Relaxed structures: MoSTe

Biaxial strain was applied to a sheet of MoSTe in its plane. Positive strain is tensile. Only the atoms relaxed in the strained cells.

A sheet of MoSTe, -2% biaxial strain in its plane, relaxed in PBE (VASP):
3
Lattice="3.2981 0 0 -1.6491 2.8563 0 0 0 16.3898" pbc="T T F"
S 1.649 0.952 6.481
Mo 0 1.904 7.976
Te 1.649 0.952 9.91

A sheet of MoSTe, -1% biaxial strain in its plane, relaxed in PBE (VASP):
3
Lattice="3.3318 0 0 -1.6659 2.8854 0 0 0 16.3898" pbc="T T F"
S 1.666 0.962 6.494
Mo 0 1.924 7.977
Te 1.666 0.962 9.896

A sheet of MoSTe, +1% biaxial strain in its plane, relaxed in PBE (VASP):
3
Lattice="3.3991 0 0 -1.6996 2.9437 0 0 0 16.3898" pbc="T T F"
S 1.7 0.981 6.518
Mo 0 1.962 7.979
Te 1.7 0.981 9.87

A sheet of MoSTe, +2% biaxial strain in its plane, relaxed in PBE (VASP):
3
Lattice="3.4328 0 0 -1.7164 2.9729 0 0 0 16.3898" pbc="T T F"
S 1.716 0.991 6.529
Mo 0 1.982 7.98
Te 1.716 0.991 9.858
